Relaxed structures: SnSi4C5

In SnSi4C5, every Sn atom was replaced by Ti, Ge or Zr. Each began in the structure of SnSi4C5, and the atoms and the lattice relaxed within its symmetry.

GeSi4C5 (R3m), held on the lattice of SnSi4C5, relaxed in PBE (VASP):
{"group": "R3m", "cell": {"a": 3.192, "c": 39.44}, "sites": [["C", "3a", 0, 0, 0.1343], ["C", "3a", 0, 0, 0.4021], ["C", "3a", 0, 0, 0.599], ["C", "3a", 0, 0, 0.8667], ["C", "3a", 0, 0, 0.998], ["Ge", "3a", 0, 0, 0.0503], ["Si", "3a", 0, 0, 0.1837], ["Si", "3a", 0, 0, 0.4513], ["Si", "3a", 0, 0, 0.6486], ["Si", "3a", 0, 0, 0.9161]]}
